Computed properties of La5YIn6 (Immm)

The starting structure is a calculated one from the Alexandria database (agm006080342).

Method
The geometry is from r2SCAN (our DFT code, 500 eV cutoff) under symmetry constraints. Single-point runs followed with the hybrid HSE06 (our DFT code). Values from PBEsol (our DFT code) and the machine-learned potential PET-OMat-S follow a separate relaxation.

Computing times, on virtual CPUs of a shared Intel Xeon server
Method | k-points | One run
r2SCAN (our DFT code) | 6×6×6 | 2.7 min on 2 CPUs
r2SCAN (VASP) | 6×6×6 | not given
PBEsol (our DFT code) | 6×6×6 | 96 s on 2 CPUs
r2SCAN+D3(BJ)+SOC (our DFT code) | 6×6×6 | 3.2 min on 6 CPUs
MS-PBEl (VASP) | 6×6×6 | not given
HSE06 (our DFT code) | 6×6×6 | 2.5 min on 16 CPUs
PET-OMat-S | n/a | under 1 s on 1 CPU
One run is the wall time to compute the 12-atom cell from scratch, at fixed geometry with those k-points, plus any analysis of its bands, orbitals and charges, which differs between methods.

HSE06 tends to make a metal's bands too wide and its moments too large, so a GGA is often nearer to measurement. The density of states is a broadened average over interpolated bands, and can be 20% or more from the value at the Fermi level itself.

Structure
Orthorhombic, Immm (No. 71), with a = 5.547 Å, b = 7.824 Å, c = 16.668 Å
Y 2d (0, 1/2, 0)
In 4h (0, 0.226, 1/2), 8l (0, 0.263, 0.1608)
La 2a (0, 0, 0), 4i (0, 0, 0.3234), 4j (1/2, 0, 0.1619)

Stability
At 0 K, PBEsol finds a vibration that is very soft or unstable.

Properties
Property | r2SCAN | HSE06 | PBEsol | PET-OMat-S
Formation energy (eV/atom) | −0.639 | n/a | −0.534 | −0.521
Volume per atom (Å³) | 30.14 | n/a | 28.78 | 30.26
Bulk modulus (GPa) | n/a | n/a | 56 | 48
Density of states within 0.4 eV of E_F (states/eV per atom) | 0.61 | 0.45 | 0.72 | n/a
Shear modulus (GPa) | n/a | n/a | 23 | 13
Debye temperature from elasticity (K) | n/a | n/a | 194 | 150
Highest phonon at Γ (cm⁻¹) | n/a | n/a | 152 | 141

It has no band gap in r2SCAN, and the states at the Fermi level are mainly La d and In p. It has none in HSE06 either.